Crystal record: In9Al2GaSe12 (P31m)

This crystal was built from In3GaSe4 (P3m1; itself made from InSe by substitution) by replacing 66.7% of the Ga by Al in an ordered pattern.

Structure relaxed by PBE+D3(BJ) in the program GPAW. Also run on that structure: the hybrid B3LYP (VASP). Relaxed separately: the machine-learned potential MACE-MPA-0+D3(BJ).

Computing times, on virtual CPUs of a shared server
Method | k-points | One run
PBE+D3(BJ) (GPAW) | 4×4×2 | 6.7 min on 8 CPUs
B3LYP (VASP) | 2×2×1 | not given
MACE-MPA-0+D3(BJ) | n/a | under 1 s on 1 CPU
One run is the wall time to compute the 24-atom cell from scratch, at fixed geometry with those k-points, plus any analysis of its bands, orbitals and charges, which differs between methods.

Trigonal, P31m (No. 157), with a = 6.835 Å, c = 16.591 Å
Al 2b (1/3, 2/3, 0.3384)
Ga 1a (0, 0, 0.3273)
Se 3c (0, 0.3330, 0.3996), 2b (1/3, 2/3, 0.9127), 1a (0, 0, 0.9128), 2b (1/3, 2/3, 0.5849), 1a (0, 0, 0.5847), 3c (0, 0.3388, 0.0948)
In 3c (0, 0.3330, 0.6653), 2b (1/3, 2/3, 0.1784), 1a (0, 0, 0.1686), 3c (0, 1/3, 0.8328)

Property | Method and value
Band gap (eV) | PBE+D3(BJ) gives 0.59, B3LYP gives 1.72
Formation energy (eV/atom) | PBE+D3(BJ) gives −0.505, MACE-MPA-0+D3(BJ) gives −0.527
Volume per atom (Å³) | PBE+D3(BJ) gives 27.97, MACE-MPA-0+D3(BJ) gives 28.86
Bulk modulus (GPa) | MACE-MPA-0+D3(BJ) gives 31
Harmonic-mean electron mass (m_e) | PBE+D3(BJ) gives 0.100
Harmonic-mean hole mass (m_e) | PBE+D3(BJ) gives 0.19

In PBE+D3(BJ) the gap is direct in this ordered cell; the valence edge is mainly Se p; the conduction edge is mainly In s, Se s and Se p.

At 0 K, MACE-MPA-0+D3(BJ) finds no imaginary vibration at the zone centre.